Relaxed structures: Sc4FeCo3

In Sc4FeCo3, one Co atom in 12 (site 1 of 2) was replaced by Ga or Rh. All runs used one cell of 32 atoms, in which the atoms and the lattice relaxed.

Sc4FeCo3 (I4/mmm), relaxed in PBEsol:
{"group": "I4/mmm", "cell": {"a": 4.338, "c": 12.277}, "sites": [["Co", "2b", 0, 0, 0.5], ["Co", "4e", 0, 0, 0.2497], ["Fe", "2a", 0, 0, 0], ["Sc", "8g", 0, 0.5, 0.124]]}

Sc4FeCo3 (I4/mmm), relaxed in r2SCAN+rVV10:
{"group": "I4/mmm", "cell": {"a": 4.365, "c": 12.344}, "sites": [["Co", "2b", 0, 0, 0.5], ["Co", "4e", 0, 0, 0.2497], ["Fe", "2a", 0, 0, 0], ["Sc", "8g", 0, 0.5, 0.1238]]}

Sc4FeCo3 (I4/mmm), relaxed in HSE06:
{"group": "I4/mmm", "cell": {"a": 4.383, "c": 12.376}, "sites": [["Co", "2b", 0, 0, 0.5], ["Co", "4e", 0, 0, 0.2497], ["Fe", "2a", 0, 0, 0], ["Sc", "8g", 0, 0.5, 0.1235]]}

Sc4FeCo3 (I4/mmm), relaxed in HSE12s:
{"group": "I4/mmm", "cell": {"a": 4.391, "c": 12.409}, "sites": [["Co", "2b", 0, 0, 0.5], ["Co", "4e", 0, 0, 0.2498], ["Fe", "2a", 0, 0, 0], ["Sc", "8g", 0, 0.5, 0.1237]]}

Ga substituting for Co (site 1 of 2) in Sc4FeCo3 (I4/mmm), 1 in 12, relaxed in r2SCAN:
{"group": "I4/mmm", "cell": {"a": 6.225, "c": 24.946}, "sites": [["Co", "2a", 0, 0, 0], ["Co", "4d", 0, 0.5, 0.25], ["Co", "4e", 0, 0, 0.1266], ["Co", "4e", 0, 0, 0.3747], ["Co", "8g", 0, 0.5, 0.1258], ["Fe", "4c", 0, 0.5, 0], ["Fe", "4e", 0, 0, 0.2498], ["Ga", "2b", 0, 0, 0.5], ["Sc", "16m", 0.2445, 0.2445, 0.064], ["Sc", "16m", 0.2494, 0.2494, 0.3112]]}

Ga substituting for Co (site 1 of 2) in Sc4FeCo3 (I4/mmm), 1 in 12, relaxed in PBEsol:
{"group": "I4/mmm", "cell": {"a": 6.164, "c": 24.73}, "sites": [["Co", "2a", 0, 0, 0], ["Co", "4d", 0, 0.5, 0.25], ["Co", "4e", 0, 0, 0.1267], ["Co", "4e", 0, 0, 0.375], ["Co", "8g", 0, 0.5, 0.1259], ["Fe", "4c", 0, 0.5, 0], ["Fe", "4e", 0, 0, 0.2498], ["Ga", "2b", 0, 0, 0.5], ["Sc", "16m", 0.2444, 0.2444, 0.064], ["Sc", "16m", 0.2493, 0.2493, 0.3113]]}

Ga substituting for Co (site 1 of 2) in Sc4FeCo3 (I4/mmm), 1 in 12, relaxed in r2SCAN+rVV10:
{"group": "I4/mmm", "cell": {"a": 6.204, "c": 24.863}, "sites": [["Co", "2a", 0, 0, 0], ["Co", "4d", 0, 0.5, 0.25], ["Co", "4e", 0, 0, 0.1266], ["Co", "4e", 0, 0, 0.3747], ["Co", "8g", 0, 0.5, 0.1258], ["Fe", "4c", 0, 0.5, 0], ["Fe", "4e", 0, 0, 0.2498], ["Ga", "2b", 0, 0, 0.5], ["Sc", "16m", 0.2446, 0.2446, 0.064], ["Sc", "16m", 0.2494, 0.2494, 0.3112]]}

Ga substituting for Co (site 1 of 2) in Sc4FeCo3 (I4/mmm), 1 in 12, relaxed in HSE06:
{"group": "I4/mmm", "cell": {"a": 6.23, "c": 24.953}, "sites": [["Co", "2a", 0, 0, 0], ["Co", "4d", 0, 0.5, 0.25], ["Co", "4e", 0, 0, 0.1264], ["Co", "4e", 0, 0, 0.3744], ["Co", "8g", 0, 0.5, 0.1256], ["Fe", "4c", 0, 0.5, 0], ["Fe", "4e", 0, 0, 0.2497], ["Ga", "2b", 0, 0, 0.5], ["Sc", "16m", 0.244, 0.244, 0.0641], ["Sc", "16m", 0.2496, 0.2496, 0.311]]}

Ga substituting for Co (site 1 of 2) in Sc4FeCo3 (I4/mmm), 1 in 12, relaxed in HSE12s:
{"group": "I4/mmm", "cell": {"a": 6.246, "c": 25.05}, "sites": [["Co", "2a", 0, 0, 0], ["Co", "4d", 0, 0.5, 0.25], ["Co", "4e", 0, 0, 0.1266], ["Co", "4e", 0, 0, 0.3743], ["Co", "8g", 0, 0.5, 0.1257], ["Fe", "4c", 0, 0.5, 0], ["Fe", "4e", 0, 0, 0.2498], ["Ga", "2b", 0, 0, 0.5], ["Sc", "16m", 0.2434, 0.2434, 0.0648], ["Sc", "16m", 0.25, 0.25, 0.1891]]}

Rh substituting for Co (site 1 of 2) in Sc4FeCo3 (I4/mmm), 1 in 12, relaxed in r2SCAN:
{"group": "I4/mmm", "cell": {"a": 6.213, "c": 24.821}, "sites": [["Co", "2a", 0, 0, 0], ["Co", "4d", 0, 0.5, 0.25], ["Co", "4e", 0, 0, 0.1258], ["Co", "4e", 0, 0, 0.3744], ["Co", "8g", 0, 0.5, 0.1252], ["Fe", "4c", 0, 0.5, 0], ["Fe", "4e", 0, 0, 0.25], ["Rh", "2b", 0, 0, 0.5], ["Sc", "16m", 0.2476, 0.2476, 0.0627], ["Sc", "16m", 0.2498, 0.2498, 0.3116]]}

Rh substituting for Co (site 1 of 2) in Sc4FeCo3 (I4/mmm), 1 in 12, relaxed in PBEsol:
{"group": "I4/mmm", "cell": {"a": 6.153, "c": 24.611}, "sites": [["Co", "2a", 0, 0, 0], ["Co", "4d", 0, 0.5, 0.25], ["Co", "4e", 0, 0, 0.1259], ["Co", "4e", 0, 0, 0.3745], ["Co", "8g", 0, 0.5, 0.1252], ["Fe", "4c", 0, 0.5, 0], ["Fe", "4e", 0, 0, 0.25], ["Rh", "2b", 0, 0, 0.5], ["Sc", "16m", 0.2475, 0.2475, 0.0628], ["Sc", "16m", 0.2498, 0.2498, 0.3117]]}

Rh substituting for Co (site 1 of 2) in Sc4FeCo3 (I4/mmm), 1 in 12, relaxed in r2SCAN+rVV10:
{"group": "I4/mmm", "cell": {"a": 6.192, "c": 24.745}, "sites": [["Co", "2a", 0, 0, 0], ["Co", "4d", 0, 0.5, 0.25], ["Co", "4e", 0, 0, 0.1258], ["Co", "4e", 0, 0, 0.3744], ["Co", "8g", 0, 0.5, 0.1252], ["Fe", "4c", 0, 0.5, 0], ["Fe", "4e", 0, 0, 0.2499], ["Rh", "2b", 0, 0, 0.5], ["Sc", "16m", 0.2476, 0.2476, 0.0627], ["Sc", "16m", 0.2498, 0.2498, 0.3116]]}

Rh substituting for Co (site 1 of 2) in Sc4FeCo3 (I4/mmm), 1 in 12, relaxed in HSE06:
{"group": "I4/mmm", "cell": {"a": 6.217, "c": 24.814}, "sites": [["Co", "2a", 0, 0, 0], ["Co", "4d", 0, 0.5, 0.25], ["Co", "4e", 0, 0, 0.1258], ["Co", "4e", 0, 0, 0.3744], ["Co", "8g", 0, 0.5, 0.1252], ["Fe", "4c", 0, 0.5, 0], ["Fe", "4e", 0, 0, 0.25], ["Rh", "2b", 0, 0, 0.5], ["Sc", "16m", 0.2475, 0.2475, 0.0625], ["Sc", "16m", 0.2499, 0.2499, 0.3115]]}

Rh substituting for Co (site 1 of 2) in Sc4FeCo3 (I4/mmm), 1 in 12, relaxed in HSE12s:
{"group": "I4/mmm", "cell": {"a": 6.229, "c": 24.879}, "sites": [["Co", "2a", 0, 0, 0], ["Co", "4d", 0, 0.5, 0.25], ["Co", "4e", 0, 0, 0.1258], ["Co", "4e", 0, 0, 0.3744], ["Co", "8g", 0, 0.5, 0.1252], ["Fe", "4c", 0, 0.5, 0], ["Fe", "4e", 0, 0, 0.25], ["Rh", "2b", 0, 0, 0.5], ["Sc", "16m", 0.2475, 0.2475, 0.0627], ["Sc", "16m", 0.25, 0.25, 0.1884]]}
